Crystal record: Ho2Ti2Mn4Si7 (I4/mmm)

The starting structure is that of Co4Ti4Ge7 (I4/mmm), with the Ti on one of its sites replaced by Ho, Co replaced by Mn, and Ge replaced by Si.

VASP relaxed the atoms and the lattice in PBE, with PBE PAW potentials (Si, Ti_pv, Mn_pv, Ho_3), a 520 eV cutoff, Gaussian smearing of 0.1 eV and 5×5×5 k-points along the computed cell's own vectors. The spins are collinear and spin–orbit coupling is left out, so no moment has an orbital part. An atom's moment is the part within a sphere round it, so the atoms' moments needn't add up to the cell's. In a test, such moments on V to Ni lay typically 0.2 to 0.4 μB from measured ordered moments. In a test, a search of spin orders like the one below ended with antiparallel spins for three in four known antiferromagnets, and with parallel ones for seven in eight ferromagnets.

Computing times, on virtual CPUs of a shared server
Method | k-points | Work | Runs | Total CPU time
PBE (VASP) | 5×5×5 | 1 cell of 30 atoms, relaxed | 4 | 8.7 h
A total includes any relaxation, mostly from another method's geometry, and further runs for band edges, spin states, other properties or references, whose cells and meshes can differ.

The 4f electrons of Ho are frozen in the core, as in Ho³⁺, so no computed moment includes theirs. By Hund's rules the free ion has 10 μB, from spin and orbit together, and a crystal's field can lower that. The PBE formation energy is against the pure elements, each relaxed by the same method, and has no fitted corrections. In a test on known compounds, such values lay typically 0.05 eV per atom from measured enthalpies, and over 0.18 in one case of ten. It doesn't show whether the crystal is stable against other compounds.

The crystal is tetragonal, I4/mmm (No. 139), with a = 13.132 Å, c = 5.151 Å. These and the sites are of the conventional cell, and the computed one has 30 atoms.

Element | Site | Position | Spin moment in PBE, without the 4f electrons of Ho (μB)
Si | 8h | 0.2939, 0.2939, 0 | −0.05
Si | 8i | 0, 0.3026, 0 | −0.05
Si | 8j | 0.0922, 1/2, 0 | −0.05
Si | 4e | 0, 0, 0.2713 | 0.00
Ti | 8j | 0, 0.2013, 1/2 | −0.05
Mn | 16k | 0.1478, 0.3522, 1/4 | 1.47
Ho | 8h | 0.1381, 0.1381, 0 | −0.07

Property | Method and value
Net spin moment of the 30-atom cell, without the 4f electrons of Ho | PBE gives 10.54 μB
Formation energy | PBE gives −0.563 eV/atom
Volume | PBE gives 14.81 Å³ per atom

In PBE the state given has parallel spins, and no gap or one of under 0.1 eV. Its spins started with sizes of 4 μB on Mn. The crystal was first relaxed from a start with parallel spins, and two other patterns of signs were then tried at that geometry. The first state is the one given. The nearest other had antiparallel spins that don't cancel, with a net moment of 4.63 μB for this cell, and lay within 1 meV per atom of Mn of it, above or below. So small a difference leaves the true order open. The relaxation kept the symmetry of the atoms and their starting spins. Any distortions of under 0.02 Å were then averaged out.